Relaxed structures: Sc3In4GaBAl3N12

One point defect at a time was put into Sc3In4GaBAl3N12: N vacancy (site 1 of 8); In vacancy (site 3 of 4); Li interstitial. The perfect cell has 24 atoms. Its lattice was held, and the atoms relaxed.

Sc3In4GaBAl3N12 (P3), relaxed in PBEsol (VASP):
{"group": "P3", "cell": {"a": 5.727, "c": 10.572}, "sites": [["Al", "3d", 0.3378, 0.3375, 0.493], ["B", "1c", "2/3", "1/3", 0.2652], ["Ga", "1b", "1/3", "2/3", 0.7399], ["In", "1a", 0, 0, 0.2549], ["In", "1a", 0, 0, 0.7424], ["In", "1b", "1/3", "2/3", 0.2529], ["In", "1c", "2/3", "1/3", 0.7397], ["N", "1a", 0, 0, 0.457], ["N", "1a", 0, 0, 0.9498], ["N", "1b", "1/3", "2/3", 0.4513], ["N", "1b", "1/3", "2/3", 0.93], ["N", "1c", "2/3", "1/3", 0.426], ["N", "1c", "2/3", "1/3", 0.938], ["N", "3d", 0.0213, 0.6654, 0.6721], ["N", "3d", 0.4051, 0.3331, 0.2056], ["Sc", "3d", 0.3428, 0.3388, 0.0069]]}

Sc3In4GaBAl3N12 (P3), relaxed in LDA (our DFT code):
{"group": "P3", "cell": {"a": 5.674, "c": 10.473}, "sites": [["Al", "3d", 0.3376, 0.3374, 0.493], ["B", "1c", "2/3", "1/3", 0.2651], ["Ga", "1b", "1/3", "2/3", 0.7402], ["In", "1a", 0, 0, 0.2541], ["In", "1a", 0, 0, 0.7431], ["In", "1b", "1/3", "2/3", 0.2521], ["In", "1c", "2/3", "1/3", 0.7399], ["N", "1a", 0, 0, 0.4564], ["N", "1a", 0, 0, 0.9501], ["N", "1b", "1/3", "2/3", 0.4508], ["N", "1b", "1/3", "2/3", 0.9299], ["N", "1c", "2/3", "1/3", 0.4261], ["N", "1c", "2/3", "1/3", 0.9383], ["N", "3d", 0.0214, 0.6657, 0.6722], ["N", "3d", 0.405, 0.3332, 0.2056], ["Sc", "3d", 0.3428, 0.339, 0.0071]]}

Sc3In4GaBAl3N12 (P3), relaxed in r2SCAN+rVV10 (our DFT code):
{"group": "P3", "cell": {"a": 5.724, "c": 10.58}, "sites": [["Al", "3d", 0.0003, 0.6624, 0.4938], ["B", "1c", "2/3", "1/3", 0.264], ["Ga", "1b", "1/3", "2/3", 0.7396], ["In", "1a", 0, 0, 0.2557], ["In", "1a", 0, 0, 0.7422], ["In", "1b", "1/3", "2/3", 0.2535], ["In", "1c", "2/3", "1/3", 0.7391], ["N", "1a", 0, 0, 0.4575], ["N", "1a", 0, 0, 0.9495], ["N", "1b", "1/3", "2/3", 0.4516], ["N", "1b", "1/3", "2/3", 0.9295], ["N", "1c", "2/3", "1/3", 0.4275], ["N", "1c", "2/3", "1/3", 0.9371], ["N", "3d", 0.0216, 0.6656, 0.672], ["N", "3d", 0.4037, 0.333, 0.2055], ["Sc", "3d", 0.3431, 0.3388, 0.0064]]}

A neutral N vacancy (site 1 of 8) in Sc3In4GaBAl3N12 (P3), 24-atom cell, relaxed in PBEsol (VASP):
23
Lattice="-5.7269 0 0 2.8635 0 -4.9597 0 -10.5719 0" pbc="T T T"
Sc 0.915 -0.083 -4.918
N 1.226 -2.192 -4.613
N -1.824 -7.156 -3.408
Sc -1.925 -0.083 -3.362
N 1.909 -9.937 -3.306
In 1.909 -7.812 -3.306
Al -1.845 -5.294 -3.325
B 1.909 -2.293 -3.306
N -2.345 -2.192 -3.245
N 1.119 -2.192 -2.062
N -0.954 -10.094 -1.653
In -0.954 -7.942 -1.653
N -0.954 -4.836 -1.653
In -0.954 -2.683 -1.653
Al -4.788 -5.294 -1.588
Sc -4.717 -0.083 -1.639
N -4.727 -7.156 -1.528
N -3.818 -9.787 0
Ga -3.818 -7.865 0
N -2.04 -7.156 -0.023
Al -1.957 -5.294 -0.046
N -3.818 -4.732 0
In -3.818 -2.592 0

A neutral N vacancy (site 1 of 8) in Sc3In4GaBAl3N12 (P3), 24-atom cell, relaxed in LDA (our DFT code):
23
Lattice="-5.6743 0 0 2.8371 0 -4.9141 0 -10.4731 0" pbc="T T T"
Sc 0.901 -0.088 -4.873
N 1.217 -2.177 -4.573
N -1.808 -7.087 -3.375
N 1.891 -9.853 -3.276
In 1.891 -7.747 -3.276
Al -1.829 -5.239 -3.294
B 1.891 -2.276 -3.276
Sc -1.904 -0.088 -3.335
N -2.323 -2.177 -3.212
N 1.106 -2.177 -2.043
N -0.946 -10.005 -1.638
In -0.946 -7.874 -1.638
Al -4.744 -5.239 -1.575
N -0.946 -4.785 -1.638
In -0.946 -2.653 -1.638
Sc -4.671 -0.088 -1.62
N -4.685 -7.087 -1.517
N -3.783 -9.688 0
Ga -3.783 -7.786 0
N -2.018 -7.087 -0.023
Al -1.938 -5.239 -0.045
N -3.783 -4.68 0
In -3.783 -2.558 0

A neutral N vacancy (site 1 of 8) in Sc3In4GaBAl3N12 (P3), 24-atom cell, relaxed in r2SCAN+rVV10 (our DFT code):
23
Lattice="-5.7243 0 0 2.8622 0 -4.9574 0 -10.5804 0" pbc="T T T"
Sc 0.909 -0.08 -4.911
N 1.241 -2.193 -4.617
N -1.817 -7.16 -3.404
Sc -1.926 -0.08 -3.367
N 1.908 -9.93 -3.305
In 1.908 -7.803 -3.305
Al -1.831 -5.309 -3.324
B 1.908 -2.297 -3.305
N -2.346 -2.193 -3.226
N 1.105 -2.193 -2.071
N -0.954 -10.11 -1.652
In -0.954 -7.959 -1.652
N -0.954 -4.849 -1.652
In -0.954 -2.698 -1.652
Al -4.793 -5.309 -1.576
Sc -4.708 -0.08 -1.637
N -4.73 -7.16 -1.524
Al -1.963 -5.309 -0.058
N -3.816 -9.776 0
Ga -3.816 -7.864 0
N -2.04 -7.16 -0.03
N -3.816 -4.736 0
In -3.816 -2.59 0

A neutral In vacancy (site 3 of 4) in Sc3In4GaBAl3N12 (P3), 24-atom cell, spin-polarized, relaxed in PBEsol (VASP):
23
Lattice="-5.7269 0 0 2.8635 0 -4.9597 0 -10.5719 0" pbc="T T T"
Al 0.963 -5.222 -4.905
Sc 0.976 -0.016 -4.875
N 1.16 -2.17 -4.604
N -1.787 -7.115 -3.433
N 1.909 -9.797 -3.306
Al -1.961 -5.222 -3.326
N 1.909 -4.507 -3.306
B 1.909 -2.773 -3.306
N -2.32 -2.17 -3.306
Sc -1.993 -0.016 -3.33
N 1.16 -2.17 -2.01
N -0.954 -10.072 -1.653
In -0.954 -7.918 -1.653
Al -4.73 -5.222 -1.688
N -0.954 -4.852 -1.653
In -0.954 -2.679 -1.653
Sc -4.71 -0.016 -1.714
N -4.724 -7.115 -1.484
N -3.818 -9.874 0
Ga -3.818 -7.933 0
N -2.08 -7.115 -0.042
N -3.818 -4.791 0
In -3.818 -2.663 0

A neutral In vacancy (site 3 of 4) in Sc3In4GaBAl3N12 (P3), 24-atom cell, spin-polarized, relaxed in LDA (our DFT code):
23
Lattice="-5.6743 0 0 2.8371 0 -4.9141 0 -10.4731 0" pbc="T T T"
Al 0.955 -5.179 -4.86
Sc 0.966 -0.016 -4.83
N 1.149 -2.148 -4.562
N -1.767 -7.052 -3.4
N 1.891 -9.701 -3.276
Al -1.943 -5.179 -3.295
N 1.891 -4.461 -3.276
B 1.891 -2.748 -3.276
N -2.298 -2.148 -3.276
Sc -1.975 -0.016 -3.3
N 1.149 -2.148 -1.99
Al -4.687 -5.179 -1.673
Sc -4.666 -0.016 -1.698
N -0.946 -9.983 -1.638
In -0.946 -7.848 -1.638
N -0.946 -4.8 -1.638
In -0.946 -2.646 -1.638
N -4.683 -7.052 -1.469
N -3.783 -9.785 0
Ga -3.783 -7.859 0
N -2.061 -7.052 -0.045
N -3.783 -4.741 0
In -3.783 -2.63 0

A neutral In vacancy (site 3 of 4) in Sc3In4GaBAl3N12 (P3), 24-atom cell, spin-polarized, relaxed in r2SCAN+rVV10 (our DFT code):
23
Lattice="-5.7243 0 0 2.8622 0 -4.9574 0 -10.5804 0" pbc="T T T"
Al 0.963 -5.22 -4.9
Sc 0.981 -0.012 -4.861
N 1.156 -2.172 -4.608
N -1.781 -7.118 -3.433
N 1.908 -9.786 -3.305
Al -1.962 -5.22 -3.326
N 1.908 -4.548 -3.305
B 1.908 -2.736 -3.305
N -2.312 -2.172 -3.305
Sc -2.005 -0.012 -3.329
N 1.156 -2.172 -2.002
N -0.954 -10.082 -1.652
In -0.954 -7.943 -1.652
Al -4.725 -5.22 -1.689
N -0.954 -4.861 -1.652
In -0.954 -2.686 -1.652
Sc -4.701 -0.012 -1.724
N -4.723 -7.118 -1.478
N -3.816 -9.881 0
Ga -3.816 -7.96 0
N -2.083 -7.118 -0.046
N -3.816 -4.799 0
In -3.816 -2.67 0

A neutral Li interstitial in Sc3In4GaBAl3N12 (P3), 24-atom cell, relaxed in PBEsol (VASP):
25
Lattice="-5.7269 0 0 2.8635 0 -4.9597 0 -10.5719 0" pbc="T T T"
In -0.93 -2.599 -4.952
N -0.959 -9.754 -4.934
N 0.831 -7.062 -4.854
Al 0.953 -5.162 -4.897
N -0.936 -4.716 -4.947
N 1.25 -2.183 -4.579
N 1.743 -9.927 -3.354
N -1.786 -7.052 -3.399
Sc -2.099 -0.209 -3.401
Li -0.088 -9.18 -3.35
In -3.698 -7.805 -3.277
Al -1.902 -5.144 -3.312
N -3.806 -4.516 -3.294
B -3.798 -2.841 -3.287
N -2.316 -2.264 -3.232
N 1.164 -2.225 -2.047
N -0.959 -9.973 -1.803
N -4.686 -7.05 -1.583
Al -4.726 -5.15 -1.648
N -0.941 -4.84 -1.62
In -0.922 -2.698 -1.629
Sc -4.74 -0.164 -1.611
In -0.969 -7.723 -1.547
Ga -3.834 -7.73 -0.05
Sc -1.93 -0.169 -0.112

A neutral Li interstitial in Sc3In4GaBAl3N12 (P3), 24-atom cell, relaxed in LDA (our DFT code):
25
Lattice="-5.6743 0 0 2.8371 0 -4.9141 0 -10.4731 0" pbc="T T T"
N -0.95 -9.659 -4.884
Al 0.945 -5.114 -4.853
N -0.926 -4.665 -4.901
In -0.919 -2.566 -4.906
N 0.826 -6.998 -4.814
N 1.241 -2.158 -4.538
N -1.774 -6.985 -3.366
Sc -2.087 -0.21 -3.374
N 1.718 -9.835 -3.325
Li -0.089 -9.113 -3.319
Al -1.884 -5.093 -3.281
N -3.771 -4.475 -3.263
B -3.76 -2.813 -3.257
In -3.67 -7.736 -3.247
N -2.289 -2.247 -3.202
N 1.156 -2.2 -2.027
N -0.951 -9.879 -1.793
N -4.643 -6.986 -1.564
Al -4.682 -5.103 -1.631
N -0.93 -4.787 -1.605
In -0.909 -2.665 -1.612
Sc -4.698 -0.159 -1.591
In -0.958 -7.661 -1.538
Sc -1.915 -0.167 -0.116
Ga -3.797 -7.662 -0.043

A neutral Li interstitial in Sc3In4GaBAl3N12 (P3), 24-atom cell, relaxed in r2SCAN+rVV10 (our DFT code):
25
Lattice="-5.7243 0 0 2.8622 0 -4.9574 0 -10.5804 0" pbc="T T T"
N -0.961 -9.738 -4.938
N 0.83 -7.066 -4.851
Al 0.951 -5.174 -4.892
N -0.935 -4.716 -4.942
In -0.932 -2.598 -4.946
N 1.261 -2.183 -4.589
N 1.741 -9.928 -3.356
Li -0.089 -9.187 -3.35
N -1.786 -7.057 -3.398
Sc -2.094 -0.206 -3.41
In -3.698 -7.808 -3.275
Al -1.899 -5.158 -3.312
N -3.802 -4.534 -3.292
B -3.795 -2.833 -3.282
N -2.311 -2.264 -3.211
N 1.149 -2.233 -2.047
N -0.96 -9.98 -1.804
N -4.683 -7.053 -1.581
Al -4.721 -5.162 -1.645
N -0.94 -4.855 -1.619
In -0.92 -2.719 -1.627
Sc -4.737 -0.163 -1.613
In -0.967 -7.724 -1.547
Sc -1.937 -0.168 -0.11
Ga -3.831 -7.73 -0.049
